Relaxed structures: RhNi6Au

In RhNi6Au, every Rh atom was replaced by Ag, Ir or Pt. Each began in the structure of RhNi6Au, and the atoms and the lattice relaxed within its symmetry.

IrNi6Au (P4/mmm), spin-polarized, relaxed in PBEsol (VASP):
{"group": "P4/mmm", "cell": {"a": 3.601, "c": 7.217}, "sites": [["Au", "1d", 0.5, 0.5, 0.5], ["Ir", "1c", 0.5, 0.5, 0], ["Ni", "1a", 0, 0, 0], ["Ni", "1b", 0, 0, 0.5], ["Ni", "4i", 0, 0.5, 0.2408]]}
